Relaxed structures: Sn3Te2S2

In Sn3Te2S2, one Te atom in 10 was replaced by Se, Sb or Bi. All runs used one cell of 35 atoms, in which the atoms and the lattice relaxed.

Sn3Te2S2 (P-1), relaxed in r2SCAN:
{"group": "P-1", "cell": {"a": 4.1, "b": 6.948, "c": 7.89, "alpha": 72.65, "beta": 74.98, "gamma": 89.86}, "sites": [["S", "2i", 0.1531, 0.8587, 0.6961], ["Sn", "1a", 0, 0, 0], ["Sn", "2i", 0.2538, 0.2415, 0.4903], ["Te", "2i", 0.3981, 0.6932, 0.2069]]}

Sn3Te2S2 (P-1), relaxed in PBEsol:
{"group": "P-1", "cell": {"a": 4.034, "b": 6.83, "c": 7.841, "alpha": 72.96, "beta": 75.12, "gamma": 89.87}, "sites": [["S", "2i", 0.1515, 0.854, 0.6984], ["Sn", "1a", 0, 0, 0], ["Sn", "2i", 0.2517, 0.2424, 0.4949], ["Te", "2i", 0.3951, 0.6845, 0.212]]}

Se substituting for Te in Sn3Te2S2 (P-1), 1 in 10, relaxed in r2SCAN:
35
Lattice="7.6094 6.1191 0.0086 -5.4136 6.1327 -6.6182 -2.2054 8.157 6.5865" pbc="T T T"
Sn -5.383 6.158 -6.61
Sn -2.069 10.228 -5.042
Te -4.525 8.215 -4.621
Te 3.084 10.205 -4.602
Te -0.894 10.162 -2.057
Te -0.922 14.282 -2.054
Se -0.963 6.114 -1.809
Sn 4.263 6.132 -1.599
Sn -3.357 8.137 -1.614
Sn 4.257 10.211 -1.599
Sn -3.365 12.239 -1.591
S 2.611 4.106 -0.96
S 2.611 8.151 -0.956
S -4.998 10.183 -0.964
S 2.596 12.229 -0.955
S -4.974 14.296 -0.907
Sn -0.027 4.155 -0.058
Sn -0.034 8.083 -0.077
Sn -0.009 12.214 -0.02
Sn -0.01 16.337 -0.023
S 4.995 6.14 0.932
S -2.62 8.152 0.932
S 4.983 10.194 0.943
S -2.596 12.213 0.923
S -2.602 16.38 0.905
Sn 3.336 8.156 1.582
Sn -4.26 10.198 1.566
Sn 3.339 12.23 1.58
Sn -4.212 14.31 1.644
Te 0.893 6.131 2
Te 0.908 10.18 2.001
Te 0.899 14.281 2.008
Te -3.092 10.227 4.545
Te 4.508 12.252 4.554
Sn 2.051 10.203 4.994

Se substituting for Te in Sn3Te2S2 (P-1), 1 in 10, relaxed in PBEsol:
35
Lattice="7.5712 6.0239 0.0415 -5.4133 6.0349 -6.534 -2.1627 8.0265 6.4674" pbc="T T T"
Sn -5.38 6.055 -6.522
Sn -2.119 10.065 -4.964
Sn -2.053 6.058 -4.835
Te -4.499 8.089 -4.508
Te 3.086 10.047 -4.443
Te -0.933 10.022 -2.084
Te -0.941 14.052 -2.082
Se -1.071 6.02 -1.896
Sn 4.281 6.03 -1.557
Sn -3.301 8.008 -1.613
Sn 4.279 10.05 -1.563
Sn -3.321 12.058 -1.584
S 2.595 4.033 -0.967
S 2.594 8.017 -0.965
S -4.983 10.036 -1.003
S 2.581 12.038 -0.97
S -4.956 14.074 -0.942
Sn -0.023 4.093 -0.066
Sn -0.025 7.955 -0.086
Sn -0.003 12.026 -0.018
Sn -0.002 16.075 -0.023
S -2.596 8.022 0.932
S -2.573 12.033 0.94
S -2.573 16.11 0.923
S 4.986 6.037 0.976
S 4.979 10.025 0.978
Sn -4.265 10.04 1.521
Sn 3.291 8.024 1.57
Sn 3.301 12.033 1.567
Te 0.929 6.033 2.046
Te 0.931 10.012 2.022
Te 0.941 14.053 2.032
Te -3.079 10.051 4.393
Te 4.488 12.053 4.443
Sn 2.104 10.034 4.921

Sb substituting for Te in Sn3Te2S2 (P-1), 1 in 10, relaxed in r2SCAN:
35
Lattice="7.6079 6.1448 0.0243 -5.4319 6.1649 -6.6224 -2.1875 8.1873 6.5586" pbc="T T T"
Sn 2.161 12.287 -6.567
Sn -2.104 10.263 -5.032
Te -4.495 8.223 -4.57
Te 3.137 10.26 -4.52
Sb -0.952 6.143 -2.106
Te -0.953 10.265 -2.064
Te -0.932 14.341 -2.065
Sn 4.25 6.154 -1.574
Sn -3.274 8.13 -1.609
Sn 4.322 10.339 -1.562
Sn -3.379 12.281 -1.635
S 2.646 8.274 -0.98
S -4.953 10.175 -0.998
S 2.62 12.31 -0.957
S 2.577 4.102 -0.94
S -5.017 14.316 -0.947
Sn 0.03 8.189 -0.075
Sn 0.012 4.13 -0.03
Sn -0.044 12.318 -0.016
Sn 0.006 16.385 -0.048
S -2.597 8.186 0.914
S -2.639 12.31 0.904
S -2.649 16.393 0.89
S 4.967 6.15 0.968
S 4.987 10.267 0.976
Sn 3.349 8.227 1.573
Sn -4.246 10.221 1.554
Sn 3.334 12.31 1.594
Sn -4.268 14.349 1.571
Te 0.852 10.231 1.937
Te 0.916 6.169 2.011
Te 0.857 14.347 2
Te -3.102 10.225 4.566
Te 4.512 12.276 4.582
Sn 2.049 10.209 4.985

Sb substituting for Te in Sn3Te2S2 (P-1), 1 in 10, relaxed in PBEsol:
35
Lattice="7.5534 6.0391 0.0585 -5.4247 6.0609 -6.5538 -2.145 8.0501 6.4592" pbc="T T T"
Sn 2.117 12.086 -6.466
Sn -2.149 10.092 -4.97
Te -4.489 8.086 -4.475
Te 3.092 10.072 -4.399
Sb -0.917 6.035 -2.135
Te -0.953 10.087 -2.097
Te -0.961 14.106 -2.101
Sn -3.222 7.988 -1.606
Sn -3.323 12.067 -1.621
Sn 4.249 6.056 -1.538
Sn 4.321 10.156 -1.524
S 2.613 8.138 -0.982
S -4.936 9.989 -1.032
S 2.58 12.097 -0.955
S -4.998 14.078 -0.992
S 2.545 4.048 -0.948
Sn 0.016 8.04 -0.07
Sn -0.004 4.064 -0.019
Sn -0.033 12.105 -0.022
Sn 0.001 16.11 -0.043
S -2.562 8.046 0.923
S -2.609 12.096 0.916
S -2.62 16.125 0.893
S 4.942 6.05 1.006
S 4.961 10.084 1.021
Sn -4.252 10.047 1.52
Sn -4.274 14.109 1.529
Sn 3.285 8.084 1.574
Sn 3.27 12.099 1.596
Te 0.926 6.066 2.045
Te 0.876 10.057 1.992
Te 0.872 14.104 2.052
Te -3.078 10.058 4.426
Te 4.475 12.074 4.481
Sn 2.091 10.051 4.914

Bi substituting for Te in Sn3Te2S2 (P-1), 1 in 10, relaxed in r2SCAN:
35
Lattice="7.6112 6.152 0.0443 -5.448 6.1676 -6.6568 -2.1665 8.1915 6.5715" pbc="T T T"
Sn 2.137 12.285 -6.588
Sn -2.114 10.276 -5.057
Te -4.532 8.216 -4.6
Te 3.111 10.263 -4.53
Bi -0.825 6.14 -2.186
Te -0.936 10.28 -2.074
Te -0.936 14.352 -2.084
Sn -3.355 12.272 -1.658
Sn 4.254 6.173 -1.572
Sn -3.265 8.145 -1.608
Sn 4.331 10.336 -1.541
S 2.661 8.314 -0.971
S -4.934 10.157 -1.019
S -5.018 14.311 -0.971
S 2.566 4.114 -0.923
S 2.634 12.324 -0.938
Sn 0.01 4.102 0.022
Sn 0.011 8.222 -0.023
Sn -0.032 12.339 -0.032
Sn -0.01 16.388 -0.046
S -2.586 8.189 0.915
S -2.636 12.311 0.882
S -2.647 16.403 0.864
S 4.961 6.161 0.973
S 4.993 10.274 1.003
Sn -4.247 10.235 1.547
Sn -4.303 14.344 1.519
Sn 3.349 8.236 1.592
Sn 3.339 12.32 1.614
Te 0.838 10.256 1.942
Te 0.92 6.176 2.039
Te 0.843 14.357 2.01
Te -3.075 10.223 4.579
Te 4.533 12.28 4.606
Sn 2.066 10.233 5

Bi substituting for Te in Sn3Te2S2 (P-1), 1 in 10, relaxed in PBEsol:
35
Lattice="7.5454 6.0524 0.0854 -5.442 6.0736 -6.5811 -2.1124 8.06 6.4481" pbc="T T T"
Sn 2.078 12.101 -6.467
Sn -2.172 10.116 -4.983
Te -4.533 8.094 -4.491
Te 3.045 10.089 -4.393
Bi -0.753 6.035 -2.237
Te -0.929 10.11 -2.114
Te -0.964 14.133 -2.12
Sn -3.195 7.998 -1.619
Sn -3.303 12.072 -1.646
Sn 4.245 6.079 -1.528
Sn 4.332 10.177 -1.509
S -4.909 9.979 -1.057
S 2.624 8.182 -0.976
S -4.996 14.091 -1.032
S 2.53 4.069 -0.931
S 2.591 12.123 -0.94
Sn -0.003 16.133 -0.056
Sn -0.01 4.048 0.025
Sn 0.012 8.077 -0.04
Sn -0.031 12.135 -0.039
S -2.549 8.054 0.916
S -2.609 12.115 0.894
S -2.623 16.152 0.859
S 4.924 6.066 1.019
S 4.955 10.106 1.05
Sn -4.245 10.065 1.506
Sn -4.316 14.127 1.467
Sn 3.278 8.105 1.591
Sn 3.265 12.124 1.612
Te 0.858 10.088 1.992
Te 0.918 6.082 2.065
Te 0.852 14.131 2.058
Te -3.031 10.062 4.419
Te 4.497 12.092 4.492
Sn 2.113 10.079 4.91
